Relaxed structures: MnCu

Films of MnCu with (10-10) faces were cut to different thicknesses. Each has the bulk's composition, and bare surfaces. Indices refer to the conventional cell of the ordered crystal (R-3m). On the cubic axes of the simpler crystal in which Mn and Cu aren't told apart, (10-10) is of the type {211}. The in-plane lattice was held at the bulk's, and all atoms relaxed.

MnCu (R-3m), relaxed in PBEsol (GPAW) (doubtful):
{"group": "R-3m", "cell": {"a": 2.441, "c": 12.723}, "sites": [["Cu", "3b", 0, 0, 0.5], ["Mn", "3a", 0, 0, 0]]}

The (10-10) surface of MnCu (R-3m), 3.5 Å film, relaxed in PBEsol (GPAW) (doubtful):
10
Lattice="2.4412 0 0 0 12.7224 0 0 0 15.8088" pbc="T T F"
Mn 1.221 8.654 6.683
Cu 1.221 2.142 6.758
Cu 0 10.808 6.852
Mn 0 4.237 7.34
Mn 1.221 0 7.904
Cu 1.221 6.361 7.904
Mn 0 8.485 8.469
Cu 0 1.914 8.957
Mn 1.221 4.068 9.126
Cu 1.221 10.581 9.051

The (10-10) surface of MnCu (R-3m), 4.2 Å film, relaxed in PBEsol (GPAW) (doubtful):
12
Lattice="2.4412 0 0 0 12.7224 0 0 0 16.511" pbc="T T F"
Mn 1.221 8.909 6.507
Cu 1.221 6.509 7.021
Cu 0 10.934 7.148
Cu 1.221 2.25 7.268
Mn 0 4.373 7.349
Mn 1.221 0.047 8.247
Mn 0 8.435 8.264
Mn 1.221 4.108 9.162
Cu 0 6.231 9.243
Cu 1.221 10.269 9.363
Cu 0 1.972 9.49
Mn 0 12.295 10.004

The (10-10) surface of MnCu (R-3m), 4.9 Å film, relaxed in PBEsol (GPAW) (doubtful):
14
Lattice="2.4412 0 0 0 12.7224 0 0 0 17.2132" pbc="T T F"
Cu 1.221 2.262 6.513
Mn 1.221 8.669 6.736
Cu 0 10.736 7.268
Mn 0 4.292 7.364
Cu 1.221 6.406 7.629
Mn 1.221 0.032 7.992
Cu 0 2.12 8.607
Mn 0 8.482 8.607
Mn 1.221 4.209 9.222
Cu 1.221 10.557 9.585
Mn 0 12.671 9.849
Cu 0 6.227 9.945
Mn 1.221 8.294 10.477
Cu 1.221 1.979 10.7

The (10-10) surface of MnCu (R-3m), 5.6 Å film, relaxed in PBEsol (GPAW) (doubtful):
16
Lattice="2.4412 0 0 0 12.7224 0 0 0 17.9154" pbc="T T F"
Cu 1.221 2.211 6.654
Mn 1.221 8.901 6.993
Cu 0 11.076 6.983
Mn 0 4.298 7.235
Cu 1.221 6.441 7.422
Mn 1.221 0.225 8.084
Cu 0 2.305 8.839
Mn 0 8.194 8.773
Mn 1.221 4.528 9.143
Cu 1.221 10.418 9.076
Mn 0 12.497 9.831
Cu 0 6.282 10.494
Mn 1.221 8.425 10.68
Cu 1.221 1.647 10.932
Mn 0 3.821 10.922
Cu 0 10.512 11.261
